Relaxed structures: NbW2Mo3

Biaxial strain was applied to NbW2Mo3 in the (010) plane. Positive strain is tensile. Indices refer to the conventional cell of the ordered crystal (Cmm2). The atoms and the rest of the lattice relaxed, so that the only stress is the imposed one.

NbW2Mo3 (Cmm2), relaxed in r2SCAN (VASP):
{"group": "Cmm2", "cell": {"a": 3.177, "b": 4.505, "c": 13.51}, "sites": [["Mo", "2a", 0, 0, 0.3318], ["Mo", "2b", 0, 0.5, 0.1675], ["Mo", "2b", 0, 0.5, 0.4942], ["Nb", "2a", 0, 0, 0.6656], ["W", "2a", 0, 0, 0.0027], ["W", "2b", 0, 0.5, 0.8382]]}

NbW2Mo3 (Cmm2), -3% biaxial strain in the (010) plane, relaxed in r2SCAN (VASP):
{"group": "Cmm2", "cell": {"a": 3.082, "b": 4.624, "c": 13.105}, "sites": [["Mo", "2a", 0, 0, 0.3326], ["Mo", "2b", 0, 0.5, 0.1681], ["Mo", "2b", 0, 0.5, 0.4949], ["Nb", "2a", 0, 0, 0.6649], ["W", "2a", 0, 0, 0.0025], ["W", "2b", 0, 0.5, 0.837]]}

NbW2Mo3 (Cmm2), -3% biaxial strain in the (010) plane, relaxed in PBE (VASP):
{"group": "Cmm2", "cell": {"a": 3.091, "b": 4.637, "c": 13.144}, "sites": [["Mo", "2a", 0, 0, 0.3327], ["Mo", "2b", 0, 0.5, 0.1683], ["Mo", "2b", 0, 0.5, 0.4949], ["Nb", "2a", 0, 0, 0.6647], ["W", "2a", 0, 0, 0.0027], ["W", "2b", 0, 0.5, 0.8367]]}

NbW2Mo3 (Cmm2), -1.5% biaxial strain in the (010) plane, relaxed in r2SCAN (VASP):
{"group": "Cmm2", "cell": {"a": 3.129, "b": 4.561, "c": 13.307}, "sites": [["Mo", "2a", 0, 0, 0.3322], ["Mo", "2b", 0, 0.5, 0.1678], ["Mo", "2b", 0, 0.5, 0.4945], ["Nb", "2a", 0, 0, 0.6652], ["W", "2a", 0, 0, 0.0025], ["W", "2b", 0, 0.5, 0.8376]]}

NbW2Mo3 (Cmm2), -1.5% biaxial strain in the (010) plane, relaxed in PBE (VASP):
{"group": "Cmm2", "cell": {"a": 3.139, "b": 4.575, "c": 13.348}, "sites": [["Mo", "2a", 0, 0, 0.3323], ["Mo", "2b", 0, 0.5, 0.168], ["Mo", "2b", 0, 0.5, 0.4946], ["Nb", "2a", 0, 0, 0.6651], ["W", "2a", 0, 0, 0.0027], ["W", "2b", 0, 0.5, 0.8373]]}

NbW2Mo3 (Cmm2), +1.5% biaxial strain in the (010) plane, relaxed in r2SCAN (VASP):
{"group": "Cmm2", "cell": {"a": 3.225, "b": 4.446, "c": 13.713}, "sites": [["Mo", "2a", 0, 0, 0.3313], ["Mo", "2b", 0, 0.5, 0.1672], ["Mo", "2b", 0, 0.5, 0.494], ["Nb", "2a", 0, 0, 0.666], ["W", "2a", 0, 0, 0.0028], ["W", "2b", 0, 0.5, 0.8387]]}

NbW2Mo3 (Cmm2), +1.5% biaxial strain in the (010) plane, relaxed in PBE (VASP):
{"group": "Cmm2", "cell": {"a": 3.235, "b": 4.459, "c": 13.754}, "sites": [["Mo", "2a", 0, 0, 0.3314], ["Mo", "2b", 0, 0.5, 0.1674], ["Mo", "2b", 0, 0.5, 0.4941], ["Nb", "2a", 0, 0, 0.6658], ["W", "2a", 0, 0, 0.0029], ["W", "2b", 0, 0.5, 0.8383]]}

NbW2Mo3 (Cmm2), +3% biaxial strain in the (010) plane, relaxed in r2SCAN (VASP):
{"group": "Cmm2", "cell": {"a": 3.272, "b": 4.384, "c": 13.915}, "sites": [["Mo", "2a", 0, 0, 0.3307], ["Mo", "2b", 0, 0.5, 0.1669], ["Mo", "2b", 0, 0.5, 0.4939], ["Nb", "2a", 0, 0, 0.6665], ["W", "2a", 0, 0, 0.0029], ["W", "2b", 0, 0.5, 0.8391]]}

NbW2Mo3 (Cmm2), +3% biaxial strain in the (010) plane, relaxed in PBE (VASP):
{"group": "Cmm2", "cell": {"a": 3.282, "b": 4.397, "c": 13.958}, "sites": [["Mo", "2a", 0, 0, 0.3309], ["Mo", "2b", 0, 0.5, 0.1671], ["Mo", "2b", 0, 0.5, 0.494], ["Nb", "2a", 0, 0, 0.6663], ["W", "2a", 0, 0, 0.0029], ["W", "2b", 0, 0.5, 0.8387]]}

NbW2Mo3 (Cmm2), +3% biaxial strain in the (010) plane, other dimensions held, relaxed in r2SCAN (VASP):
{"group": "Cmm2", "cell": {"a": 3.272, "b": 4.504, "c": 13.915}, "sites": [["Mo", "2a", 0, 0, 0.3308], ["Mo", "2b", 0, 0.5, 0.1668], ["Mo", "2b", 0, 0.5, 0.4935], ["Nb", "2a", 0, 0, 0.6666], ["W", "2a", 0, 0, 0.0028], ["W", "2b", 0, 0.5, 0.8395]]}

NbW2Mo3 (Cmm2), +3% biaxial strain in the (010) plane, other dimensions held, relaxed in PBE (VASP):
{"group": "Cmm2", "cell": {"a": 3.282, "b": 4.517, "c": 13.958}, "sites": [["Mo", "2a", 0, 0, 0.331], ["Mo", "2b", 0, 0.5, 0.167], ["Mo", "2b", 0, 0.5, 0.4936], ["Nb", "2a", 0, 0, 0.6663], ["W", "2a", 0, 0, 0.0029], ["W", "2b", 0, 0.5, 0.8392]]}
